Relaxed structures: PdPtAuZn

In PdPtAuZn, every Au atom was replaced by Li or Ag. Each began in the structure of PdPtAuZn, and the atoms and the lattice relaxed within its symmetry.

PdPtAuZn (I4/mmm), relaxed in AM05 (VASP):
{"group": "I4/mmm", "cell": {"a": 4.093, "c": 14.111}, "sites": [["Au", "4c", 0, 0.5, 0], ["Pd", "4e", 0, 0, 0.1372], ["Pt", "4e", 0, 0, 0.3629], ["Zn", "4d", 0, 0.5, 0.25]]}

PdPtAuZn (I4/mmm), relaxed in vdW-DF2 (VASP):
{"group": "I4/mmm", "cell": {"a": 4.354, "c": 14.666}, "sites": [["Au", "4c", 0, 0.5, 0], ["Pd", "4e", 0, 0, 0.1386], ["Pt", "4e", 0, 0, 0.3597], ["Zn", "4d", 0, 0.5, 0.25]]}

PdPtAuZn (I4/mmm), relaxed in r2SCAN+SOC (our DFT code):
{"group": "I4/mmm", "cell": {"a": 4.131, "c": 14.153}, "sites": [["Au", "4c", 0, 0.5, 0], ["Pd", "4e", 0, 0, 0.1383], ["Pt", "4e", 0, 0, 0.3621], ["Zn", "4d", 0, 0.5, 0.25]]}

PdPtAuZn (I4/mmm), relaxed in HSE06 (our DFT code):
{"group": "I4/mmm", "cell": {"a": 4.178, "c": 13.969}, "sites": [["Au", "4c", 0, 0.5, 0], ["Pd", "4e", 0, 0, 0.1385], ["Pt", "4e", 0, 0, 0.3621], ["Zn", "4d", 0, 0.5, 0.25]]}

PdPtAuZn (I4/mmm), relaxed in LDA (SIESTA):
{"group": "I4/mmm", "cell": {"a": 4.088, "c": 13.853}, "sites": [["Au", "4c", 0, 0.5, 0], ["Pd", "4e", 0, 0, 0.1384], ["Pt", "4e", 0, 0, 0.3618], ["Zn", "4d", 0, 0.5, 0.25]]}

PdPtLiZn (I4/mmm), relaxed in PBEsol (our DFT code):
{"group": "I4/mmm", "cell": {"a": 4.228, "c": 11.76}, "sites": [["Li", "4c", 0, 0.5, 0], ["Pd", "4e", 0, 0, 0.1235], ["Pt", "4e", 0, 0, 0.3784], ["Zn", "4d", 0, 0.5, 0.25]]}

PdPtLiZn (I4/mmm), relaxed in vdW-DF2 (VASP):
{"group": "I4/mmm", "cell": {"a": 4.45, "c": 12.289}, "sites": [["Li", "4c", 0, 0.5, 0], ["Pd", "4e", 0, 0, 0.1231], ["Pt", "4e", 0, 0, 0.3793], ["Zn", "4d", 0, 0.5, 0.25]]}

PdPtLiZn (I4/mmm), relaxed in r2SCAN+SOC (our DFT code):
{"group": "I4/mmm", "cell": {"a": 4.253, "c": 11.793}, "sites": [["Li", "4c", 0, 0.5, 0], ["Pd", "4e", 0, 0, 0.1239], ["Pt", "4e", 0, 0, 0.3784], ["Zn", "4d", 0, 0.5, 0.25]]}

PdPtLiZn (I4/mmm), relaxed in HSE06 (our DFT code):
{"group": "I4/mmm", "cell": {"a": 4.266, "c": 11.865}, "sites": [["Li", "4c", 0, 0.5, 0], ["Pd", "4e", 0, 0, 0.1236], ["Pt", "4e", 0, 0, 0.3785], ["Zn", "4d", 0, 0.5, 0.25]]}

PdPtAgZn (I4/mmm), relaxed in PBEsol (our DFT code):
{"group": "I4/mmm", "cell": {"a": 4.082, "c": 14.139}, "sites": [["Ag", "4c", 0, 0.5, 0], ["Pd", "4e", 0, 0, 0.1367], ["Pt", "4e", 0, 0, 0.3626], ["Zn", "4d", 0, 0.5, 0.25]]}

PdPtAgZn (I4/mmm), relaxed in AM05 (VASP):
{"group": "I4/mmm", "cell": {"a": 4.081, "c": 14.113}, "sites": [["Ag", "4c", 0, 0.5, 0], ["Pd", "4e", 0, 0, 0.1365], ["Pt", "4e", 0, 0, 0.3629], ["Zn", "4d", 0, 0.5, 0.25]]}

PdPtAgZn (I4/mmm), relaxed in vdW-DF2 (VASP):
{"group": "I4/mmm", "cell": {"a": 4.314, "c": 14.85}, "sites": [["Ag", "4c", 0, 0.5, 0], ["Pd", "4e", 0, 0, 0.1374], ["Pt", "4e", 0, 0, 0.3598], ["Zn", "4d", 0, 0.5, 0.25]]}

PdPtAgZn (I4/mmm), relaxed in r2SCAN+SOC (our DFT code):
{"group": "I4/mmm", "cell": {"a": 4.114, "c": 14.23}, "sites": [["Ag", "4c", 0, 0.5, 0], ["Pd", "4e", 0, 0, 0.1375], ["Pt", "4e", 0, 0, 0.3615], ["Zn", "4d", 0, 0.5, 0.25]]}

PdPtAgZn (I4/mmm), relaxed in HSE06 (our DFT code):
{"group": "I4/mmm", "cell": {"a": 4.166, "c": 14.054}, "sites": [["Ag", "4c", 0, 0.5, 0], ["Pd", "4e", 0, 0, 0.1382], ["Pt", "4e", 0, 0, 0.3613], ["Zn", "4d", 0, 0.5, 0.25]]}

PdPtAgZn (I4/mmm), relaxed in LDA (SIESTA):
{"group": "I4/mmm", "cell": {"a": 4.026, "c": 14.12}, "sites": [["Ag", "4c", 0, 0.5, 0], ["Pd", "4e", 0, 0, 0.1367], ["Pt", "4e", 0, 0, 0.3628], ["Zn", "4d", 0, 0.5, 0.25]]}

PdPtLiZn (I4/mmm), held on the lattice of PdPtAuZn, relaxed in r2SCAN (our DFT code):
{"group": "I4/mmm", "cell": {"a": 4.141, "c": 14.136}, "sites": [["Li", "4c", 0, 0.5, 0], ["Pd", "4e", 0, 0, 0.132], ["Pt", "4e", 0, 0, 0.3648], ["Zn", "4d", 0, 0.5, 0.25]]}

PdPtLiZn (I4/mmm), held on the lattice of PdPtAuZn, relaxed in PBEsol (our DFT code):
{"group": "I4/mmm", "cell": {"a": 4.095, "c": 14.151}, "sites": [["Li", "4c", 0, 0.5, 0], ["Pd", "4e", 0, 0, 0.1315], ["Pt", "4e", 0, 0, 0.366], ["Zn", "4d", 0, 0.5, 0.25]]}

PdPtLiZn (I4/mmm), held on the lattice of PdPtAuZn, relaxed in vdW-DF2 (VASP):
{"group": "I4/mmm", "cell": {"a": 4.354, "c": 14.669}, "sites": [["Li", "4c", 0, 0.5, 0], ["Pd", "4e", 0, 0, 0.128], ["Pt", "4e", 0, 0, 0.3666], ["Zn", "4d", 0, 0.5, 0.25]]}

PdPtLiZn (I4/mmm), held on the lattice of PdPtAuZn, relaxed in r2SCAN+SOC (our DFT code):
{"group": "I4/mmm", "cell": {"a": 4.131, "c": 14.153}, "sites": [["Li", "4c", 0, 0.5, 0], ["Pd", "4e", 0, 0, 0.1318], ["Pt", "4e", 0, 0, 0.3652], ["Zn", "4d", 0, 0.5, 0.25]]}

PdPtLiZn (I4/mmm), held on the lattice of PdPtAuZn, relaxed in HSE06 (our DFT code):
{"group": "I4/mmm", "cell": {"a": 4.177, "c": 13.976}, "sites": [["Li", "4c", 0, 0.5, 0], ["Pd", "4e", 0, 0, 0.1307], ["Pt", "4e", 0, 0, 0.3665], ["Zn", "4d", 0, 0.5, 0.25]]}
